Relaxed structures: PtAu

One point defect at a time was put into PtAu: Pt vacancy; Pt-on-Au antisite; N interstitial. The perfect cell has 36 atoms. Its lattice was held, and the atoms relaxed.

PtAu (P4/nmm), relaxed in r2SCAN:
{"group": "P4/nmm", "origin": 2, "cell": {"a": 2.818, "c": 8.235}, "sites": [["Au", "2c", 0.25, 0.25, 0.3689], ["Pt", "2c", 0.25, 0.25, 0.8821]]}

PtAu (P4/nmm), relaxed in r2SCAN+rVV10:
{"group": "P4/nmm", "origin": 2, "cell": {"a": 2.806, "c": 8.184}, "sites": [["Au", "2c", 0.25, 0.25, 0.3694], ["Pt", "2c", 0.25, 0.25, 0.8815]]}

A neutral Pt vacancy in PtAu (P4/nmm), 36-atom cell, relaxed in r2SCAN:
{"group": "P4mm", "cell": {"a": 8.455, "c": 8.235}, "sites": [["Au", "1a", 0, 0, 0.3652], ["Au", "1b", 0.5, 0.5, 0.63], ["Au", "4d", 0.1669, 0.1669, 0.6321], ["Au", "4d", 0.3361, 0.3361, 0.3611], ["Au", "4e", 0, 0.3334, 0.3697], ["Au", "4f", 0.1686, 0.5, 0.6317], ["Pt", "1a", 0, 0, 0.8849], ["Pt", "4d", 0.1688, 0.1688, 0.1166], ["Pt", "4d", 0.3386, 0.3386, 0.8904], ["Pt", "4e", 0, 0.334, 0.8816], ["Pt", "4f", 0.1671, 0.5, 0.1171]]}

A neutral Pt vacancy in PtAu (P4/nmm), 36-atom cell, relaxed in PBEsol:
{"group": "P4mm", "cell": {"a": 8.406, "c": 8.142}, "sites": [["Au", "1a", 0, 0, 0.3667], ["Au", "1b", 0.5, 0.5, 0.6296], ["Au", "4d", 0.1671, 0.1671, 0.6314], ["Au", "4d", 0.3359, 0.3359, 0.3625], ["Au", "4e", 0, 0.3335, 0.37], ["Au", "4f", 0.1685, 0.5, 0.6309], ["Pt", "1a", 0, 0, 0.8842], ["Pt", "4d", 0.1687, 0.1687, 0.1171], ["Pt", "4d", 0.3382, 0.3382, 0.8893], ["Pt", "4e", 0, 0.334, 0.8815], ["Pt", "4f", 0.1678, 0.5, 0.1176]]}

A neutral Pt vacancy in PtAu (P4/nmm), 36-atom cell, relaxed in r2SCAN+rVV10:
{"group": "P4mm", "cell": {"a": 8.418, "c": 8.184}, "sites": [["Au", "1a", 0, 0, 0.3661], ["Au", "1b", 0.5, 0.5, 0.6296], ["Au", "4d", 0.1671, 0.1671, 0.6314], ["Au", "4d", 0.3362, 0.3362, 0.3616], ["Au", "4e", 0, 0.3334, 0.3701], ["Au", "4f", 0.1687, 0.5, 0.6313], ["Pt", "1a", 0, 0, 0.8838], ["Pt", "4d", 0.1686, 0.1686, 0.1171], ["Pt", "4d", 0.3386, 0.3386, 0.8902], ["Pt", "4e", 0, 0.3339, 0.8813], ["Pt", "4f", 0.1673, 0.5, 0.1175]]}

A neutral Pt-on-Au antisite in PtAu (P4/nmm), 36-atom cell, relaxed in r2SCAN:
{"group": "P4mm", "cell": {"a": 8.455, "c": 8.235}, "sites": [["Au", "1a", 0, 0, 0.3664], ["Au", "4d", 0.1661, 0.1661, 0.6309], ["Au", "4d", 0.3343, 0.3343, 0.3719], ["Au", "4e", 0, 0.3332, 0.3682], ["Au", "4f", 0.1672, 0.5, 0.6303], ["Pt", "1a", 0, 0, 0.8835], ["Pt", "1b", 0.5, 0.5, 0.1181], ["Pt", "1b", 0.5, 0.5, 0.6369], ["Pt", "4d", 0.168, 0.168, 0.1168], ["Pt", "4d", 0.3339, 0.3339, 0.8802], ["Pt", "4e", 0, 0.3338, 0.8819], ["Pt", "4f", 0.1675, 0.5, 0.1185]]}

A neutral Pt-on-Au antisite in PtAu (P4/nmm), 36-atom cell, relaxed in PBEsol:
{"group": "P4mm", "cell": {"a": 8.406, "c": 8.142}, "sites": [["Au", "1a", 0, 0, 0.3676], ["Au", "4d", 0.1662, 0.1662, 0.6303], ["Au", "4d", 0.3342, 0.3342, 0.3721], ["Au", "4e", 0, 0.3332, 0.369], ["Au", "4f", 0.1672, 0.5, 0.6299], ["Pt", "1a", 0, 0, 0.8829], ["Pt", "1b", 0.5, 0.5, 0.1185], ["Pt", "1b", 0.5, 0.5, 0.6352], ["Pt", "4d", 0.1678, 0.1678, 0.1175], ["Pt", "4d", 0.3339, 0.3339, 0.8799], ["Pt", "4e", 0, 0.3337, 0.8816], ["Pt", "4f", 0.1674, 0.5, 0.1186]]}

A neutral Pt-on-Au antisite in PtAu (P4/nmm), 36-atom cell, relaxed in r2SCAN+rVV10:
{"group": "P4mm", "cell": {"a": 8.418, "c": 8.184}, "sites": [["Au", "1a", 0, 0, 0.3668], ["Au", "4d", 0.1661, 0.1661, 0.6304], ["Au", "4d", 0.3343, 0.3343, 0.3722], ["Au", "4e", 0, 0.3331, 0.3688], ["Au", "4f", 0.1671, 0.5, 0.6298], ["Pt", "1a", 0, 0, 0.883], ["Pt", "1b", 0.5, 0.5, 0.1184], ["Pt", "1b", 0.5, 0.5, 0.6364], ["Pt", "4d", 0.168, 0.168, 0.1173], ["Pt", "4d", 0.3337, 0.3337, 0.8799], ["Pt", "4e", 0, 0.3338, 0.8813], ["Pt", "4f", 0.1674, 0.5, 0.1191]]}

A neutral N interstitial in PtAu (P4/nmm), 36-atom cell, relaxed in r2SCAN:
{"group": "P4mm", "cell": {"a": 8.455, "c": 8.235}, "sites": [["Au", "1a", 0, 0, 0.3687], ["Au", "1b", 0.5, 0.5, 0.5969], ["Au", "4d", 0.1649, 0.1649, 0.6298], ["Au", "4d", 0.3271, 0.3271, 0.3695], ["Au", "4e", 0, 0.3331, 0.3693], ["Au", "4f", 0.166, 0.5, 0.6297], ["N", "1b", 0.5, 0.5, 0.9132], ["Pt", "1a", 0, 0, 0.883], ["Pt", "1b", 0.5, 0.5, 0.1472], ["Pt", "4d", 0.1659, 0.1659, 0.1184], ["Pt", "4d", 0.3293, 0.3293, 0.877], ["Pt", "4e", 0, 0.3322, 0.8804], ["Pt", "4f", 0.1639, 0.5, 0.119]]}

A neutral N interstitial in PtAu (P4/nmm), 36-atom cell, relaxed in PBEsol:
{"group": "P4mm", "cell": {"a": 8.406, "c": 8.142}, "sites": [["Au", "1a", 0, 0, 0.3689], ["Au", "1b", 0.5, 0.5, 0.5995], ["Au", "4d", 0.1648, 0.1648, 0.6291], ["Au", "4d", 0.3275, 0.3275, 0.3704], ["Au", "4e", 0, 0.3331, 0.3695], ["Au", "4f", 0.1658, 0.5, 0.6289], ["N", "1b", 0.5, 0.5, 0.9114], ["Pt", "1a", 0, 0, 0.8827], ["Pt", "1b", 0.5, 0.5, 0.1475], ["Pt", "4d", 0.166, 0.166, 0.1186], ["Pt", "4d", 0.3293, 0.3293, 0.8768], ["Pt", "4e", 0, 0.3323, 0.8802], ["Pt", "4f", 0.1643, 0.5, 0.1194]]}

A neutral N interstitial in PtAu (P4/nmm), 36-atom cell, relaxed in r2SCAN+rVV10:
{"group": "P4mm", "cell": {"a": 8.418, "c": 8.184}, "sites": [["Au", "1a", 0, 0, 0.3691], ["Au", "1b", 0.5, 0.5, 0.5983], ["Au", "4d", 0.1648, 0.1648, 0.6291], ["Au", "4d", 0.3273, 0.3273, 0.37], ["Au", "4e", 0, 0.3332, 0.3697], ["Au", "4f", 0.166, 0.5, 0.6292], ["N", "1b", 0.5, 0.5, 0.9119], ["Pt", "1a", 0, 0, 0.8826], ["Pt", "1b", 0.5, 0.5, 0.1471], ["Pt", "4d", 0.1658, 0.1658, 0.119], ["Pt", "4d", 0.329, 0.329, 0.8768], ["Pt", "4e", 0, 0.3321, 0.8799], ["Pt", "4f", 0.1641, 0.5, 0.1194]]}
